Crystal record: HfNb2TiC4 (C2/m)

The starting structure is that of HfNbC2 (R-3m), with half of the Hf replaced by Ti in one ordered arrangement.

PBEsol: plane-wave DFT (Quantum ESPRESSO), gave the structure
MACE-MPA-0: machine-learned potential, relaxed for itself

Computing times, on virtual CPUs of a shared server
Method | k-points | One run
PBEsol (Quantum ESPRESSO) | 12×12×7 | 6.1 min on 8 CPUs
MACE-MPA-0 | n/a | under 1 s on 1 CPU
One run is the wall time to compute the 8-atom cell from scratch, at fixed geometry with those k-points, plus any analysis of its bands, orbitals and charges, which differs between methods.

The density of states is a broadened average over interpolated bands, and can be 20% or more from the value at the Fermi level itself. The formation energy's elemental references include diamond-cubic C.

Method | Formation energy (eV/atom) | Volume per atom (Å³) | Bulk modulus (GPa) | Density of states at E_F (states/eV per atom)
PBEsol | −0.816 | 11.04 | n/a | 0.32
MACE-MPA-0 | −0.771 | 11.40 | 291 | n/a

It has no band gap in PBEsol.

At 0 K, MACE-MPA-0 finds no imaginary vibration in a supercell of 64 atoms.

{"space_group": "C2/m (No. 12)", "abc_angstrom": [10.452, 3.148, 5.45], "angles": [90, 99.97, 90], "sites": [["C", "4i", 0.373, 0, 0.1318], ["C", "4i", 0.1244, 0, 0.382], ["Ti", "2d", 0, 0.5, 0.5], ["Nb", "4i", 0.25, 0, 0.7468], ["Hf", "2a", 0, 0, 0]]}